Relaxed structures: NaMnBi

Biaxial strain was applied to NaMnBi in the (110) plane. Positive strain is tensile. Indices refer to the conventional cell of the ordered crystal (P4/nmm). The atoms and the rest of the lattice relaxed, so that the only stress is the imposed one.

NaMnBi (P4/nmm), -1.5% biaxial strain in the (110) plane, spin-polarized, relaxed in r2SCAN (VASP) (doubtful):
{"group": "Cmme", "cell": {"a": 6.324, "b": 6.491, "c": 7.517}, "sites": [["Bi", "4g", 0, 0.25, 0.2295], ["Mn", "4a", 0.25, 0, 0], ["Na", "4g", 0, 0.25, 0.6603]]}

NaMnBi (P4/nmm), -1.5% biaxial strain in the (110) plane, spin-polarized, relaxed in PBE (GPAW):
{"group": "Cmme", "cell": {"a": 6.249, "b": 6.415, "c": 7.539}, "sites": [["Bi", "4g", 0, 0.25, 0.2262], ["Mn", "4a", 0.25, 0, 0], ["Na", "4g", 0, 0.25, 0.661]]}

NaMnBi (P4/nmm), -0.75% biaxial strain in the (110) plane, spin-polarized, relaxed in r2SCAN (VASP) (doubtful):
{"group": "Cmme", "cell": {"a": 6.372, "b": 6.456, "c": 7.574}, "sites": [["Bi", "4g", 0, 0.25, 0.2285], ["Mn", "4a", 0.25, 0, 0], ["Na", "4g", 0, 0.25, 0.6587]]}

NaMnBi (P4/nmm), -0.75% biaxial strain in the (110) plane, spin-polarized, relaxed in PBE (GPAW):
{"group": "Cmme", "cell": {"a": 6.297, "b": 6.378, "c": 7.597}, "sites": [["Bi", "4g", 0, 0.25, 0.2253], ["Mn", "4a", 0.25, 0, 0], ["Na", "4g", 0, 0.25, 0.6607]]}

NaMnBi (P4/nmm), +0.75% biaxial strain in the (110) plane, spin-polarized, relaxed in r2SCAN (VASP) (doubtful):
{"group": "Cmme", "cell": {"a": 6.384, "b": 6.469, "c": 7.688}, "sites": [["Bi", "4g", 0, 0.25, 0.7736], ["Mn", "4a", 0.25, 0, 0], ["Na", "4g", 0, 0.25, 0.3414]]}

NaMnBi (P4/nmm), +0.75% biaxial strain in the (110) plane, spin-polarized, relaxed in PBE (GPAW):
{"group": "Cmme", "cell": {"a": 6.312, "b": 6.392, "c": 7.712}, "sites": [["Bi", "4g", 0, 0.25, 0.7771], ["Mn", "4a", 0.25, 0, 0], ["Na", "4g", 0, 0.25, 0.3398]]}

NaMnBi (P4/nmm), +1.5% biaxial strain in the (110) plane, spin-polarized, relaxed in r2SCAN (VASP) (doubtful):
{"group": "Cmme", "cell": {"a": 6.356, "b": 6.517, "c": 7.746}, "sites": [["Bi", "4g", 0, 0.25, 0.7751], ["Mn", "4a", 0.25, 0, 0], ["Na", "4g", 0, 0.25, 0.3418]]}

NaMnBi (P4/nmm), +1.5% biaxial strain in the (110) plane, spin-polarized, relaxed in PBE (GPAW):
{"group": "Cmme", "cell": {"a": 6.281, "b": 6.439, "c": 7.769}, "sites": [["Bi", "4g", 0, 0.25, 0.7783], ["Mn", "4a", 0.25, 0, 0], ["Na", "4g", 0, 0.25, 0.3398]]}

NaMnBi (P4/nmm), +1.5% biaxial strain in the (110) plane, other dimensions held, spin-polarized, relaxed in r2SCAN (VASP):
{"group": "Cmme", "cell": {"a": 6.42, "b": 6.517, "c": 7.746}, "sites": [["Bi", "4g", 0, 0.25, 0.7758], ["Mn", "4a", 0.25, 0, 0], ["Na", "4g", 0, 0.25, 0.3422]]}

NaMnBi (P4/nmm), +1.5% biaxial strain in the (110) plane, other dimensions held, spin-polarized, relaxed in PBE (GPAW):
{"group": "Cmme", "cell": {"a": 6.344, "b": 6.439, "c": 7.769}, "sites": [["Bi", "4g", 0, 0.25, 0.7791], ["Mn", "4a", 0.25, 0, 0], ["Na", "4g", 0, 0.25, 0.3388]]}
